Computed properties of NaCu3HfSe4 (P-43m)

This crystal was modelled from RbCu3HfSe4 (P-43m) by replacing Rb by Na.

Structure relaxed by PBEsol in the program VASP. Relaxed separately: the machine-learned potential MACE-MPA-0.

Computing times, on virtual CPUs of a shared server
Method | k-points | One run
PBEsol (VASP) | 5×5×5 | 2.1 min on 1 CPU
MACE-MPA-0 | n/a | under 1 s on 1 CPU
One run is the wall time to compute the 9-atom cell from scratch, at fixed geometry with those k-points, plus any analysis of its bands, orbitals and charges, which differs between methods.

The crystal is cubic (P-43m). Its primitive cell in POSCAR format:
NaCu3HfSe4
1.0
5.909 0 0
0 5.909 0
0 0 5.909
Cu Se Na Hf
3 4 1 1
Direct
0 0.5 0
0 0 0.5
0.5 0 0
0.2403 0.2403 0.2403
0.7597 0.7597 0.2403
0.2403 0.7597 0.7597
0.7597 0.2403 0.7597
0.5 0.5 0.5
0 0 0

Na has 4 Se at 2.66 Å.

Band gap (eV): PBEsol gives 1.24
Formation energy (eV/atom): PBEsol gives −0.643, MACE-MPA-0 gives −0.711
Volume per atom (Å³): PBEsol gives 22.92, MACE-MPA-0 gives 24.23
Bulk modulus (GPa): MACE-MPA-0 gives 42
Harmonic-mean electron mass (m_e): PBEsol gives 0.256
Harmonic-mean hole mass (m_e): PBEsol gives 0.67
Highest TO phonon at Γ (cm⁻¹): PBEsol gives 297, MACE-MPA-0 gives 275

In PBEsol the gap is indirect; the valence edge is mainly Cu d and Se p.

At 0 K, PBEsol finds no imaginary vibration at the zone centre.